Computed properties of MgZnCu2N (P4/mmm)

MgZnCu2N was built from MgCoNi2N (P4/mmm) by replacing Co by Mn, then replacing Ni by Cu, then replacing Mn by Zn.

Method
Structure relaxed by r2SCAN in the program VASP. Relaxed separately: the machine-learned potential MACE-MPA-0 and TM (VASP).

Computing times, on virtual CPUs of a shared Intel Xeon server
Method | k-points | One run
r2SCAN (VASP) | 7×7×7 | 3.9 min on 12 CPUs
TM (VASP) | 7×7×7 | 3.6 min on 16 CPUs
TPSS (VASP) | 7×7×7 | 2.3 min on 16 CPUs
HSE06 (VASP) | 6×6×6 | 24 min on 16 CPUs
HSEsol (VASP) | 4×4×4 | 18 min on 16 CPUs
MACE-MPA-0 | n/a | under 1 s on 1 CPU
One run is the wall time to compute the 10-atom cell from scratch, at fixed geometry with those k-points, plus any analysis of its bands, orbitals and charges, which differs between methods. HSE06 (VASP) takes its exact exchange from every second k-point along each axis.

The cell's proportions changed by 27% as it relaxed. A machine-learned potential finds that this structure, once disturbed, distorts and gains at least 189 meV per atom. Optical values are for the mean permittivity over polarisations, from direct transitions, broadened by 0.1 eV or more, and lack excitons, local fields and phonons. They have a k-mesh of their own (12×12×12), which can leave them a few per cent off. Free electrons have Gaussian fillings of 0.2 eV here, and an assumed damping of 0.1 eV. In tests on known metals, the reflectance of orange or red light was typically 5 points off, but up to 30 in coloured ones such as copper and gold. TM is Tao and Mo's meta-GGA, which comes from an expansion of the density matrix.

Properties
Property | Method and value
Formation energy (eV/atom) | r2SCAN gives 0.305, MACE-MPA-0 gives 0.245, TM gives 0.351
Volume per atom (Å³) | r2SCAN gives 13.57, MACE-MPA-0 gives 13.38, TM gives 13.21
Reflectance at 589 nm (%) | r2SCAN gives 53.2
Refractive index at 589 nm | r2SCAN gives 2.31

It has no band gap in r2SCAN. It has none in HSE06 either.

Stability
At 0 K, MACE-MPA-0 finds it unstable, with imaginary vibration at the zone centre (down to 158i cm⁻¹). In r2SCAN it is unstable against its elements.

Structure
The crystal is tetragonal (P4/mmm). Its 10-atom cell in JSON:
{"lattice_angstrom": [[3.8368, 0.0, 4.6091], [3.8368, 0.0, -4.6091], [0.0, 3.8368, -4.6091]], "species": ["N", "N", "Mg", "Mg", "Zn", "Zn", "Cu", "Cu", "Cu", "Cu"], "fractional": [[0.75, 0.75, 0.5], [0.25, 0.25, 0.5], [0.0, 0.0, 0.0], [0.5, 0.5, 0.0], [0.5, 0.0, 0.5], [0.0, 0.5, 0.5], [0.5, 0.5, 0.5], [0.5, 0.0, 0.0], [0.0, 0.0, 0.5], [0.0, 0.5, 0.0]]}